Crystal record: Ca3Cu2 (P-3m1)

Ca3Cu2 was derived from Ca3Ag2 (P-3m1) by replacing Ag by Cu.

How was it computed?
The geometry is from r2SCAN (our DFT code, 500 eV cutoff) under symmetry constraints. Values from PBEsol (our DFT code) follow a separate relaxation.

Computing times, on virtual CPUs of a shared AMD EPYC server
Method | k-points | One run
r2SCAN (our DFT code) | 9×9×6 | 29 s on 1 CPU
PBEsol (our DFT code) | 9×9×6 | 22 s on 1 CPU
r2SCAN+SOC (our DFT code) | 9×9×6 | 60 s on 1 CPU
One run is the wall time to compute the 5-atom cell from scratch, at fixed geometry with those k-points, plus any analysis of its bands, orbitals and charges, which differs between methods.

A machine-learned potential finds that this structure, once disturbed, distorts and gains at least 33 meV per atom. The plasma energy is the unscreened one, from the bands' slopes on the Fermi surface, which was sampled on a fine grid of its own, and not on the k-mesh. It is not the plasmon's energy, which is shifted by transitions between bands. Among metals that have been measured, Drude fits to optical data mostly come within 10% of such values for simple and noble metals. They are up to about 40% lower for transition metals and their compounds, and lower still for strongly correlated ones. The mean over directions is a root mean square. The product ρλ of resistivity and mean free path follows from the Fermi surface alone, which was sampled on a fine grid of its own, and not on the k-mesh. It assumes one mean free path λ for all electrons, and gives neither ρ nor λ by itself. The smaller it is, the less resistivity a thin film's or wire's surfaces add. As a guide to real films it is rough: among metals that have been measured, fits to resistivity against thickness match it for some, and are larger for most, at times tenfold. The mean over directions is a harmonic one.

Where are the atoms?
{"space_group": "P-3m1 (No. 164)", "abc_angstrom": [5.017, 5.017, 6.118], "angles": [90, 90, 120], "sites": [["Ca", "1a", 0, 0, 0], ["Ca", "2d", 0.3333, 0.6667, 0.3342], ["Cu", "2d", 0.6667, 0.3333, 0.1518]]}

What does the calculation predict?
Formation energy (eV/atom): r2SCAN gives 0.034, PBEsol gives 0.031
Volume per atom (Å³): r2SCAN gives 26.67, PBEsol gives 25.72
Drude plasma energy (mean over directions), in eV: r2SCAN gives 3.89, PBEsol gives 3.84
Resistivity times mean free path, ρλ (mean over directions), in 10⁻¹⁶ Ω m²: r2SCAN gives 14.5, PBEsol gives 14.4

It has no band gap in r2SCAN. Local-orbital LDA in the program SIESTA disagrees on the volume per atom, giving 23.63 Å³. OptPBE-vdW in the program VASP disagrees on the formation energy, giving −0.093 eV/atom.

What is known of its stability?
At 0 K, PBEsol finds no imaginary vibration at the zone centre. In r2SCAN it is unstable against its elements.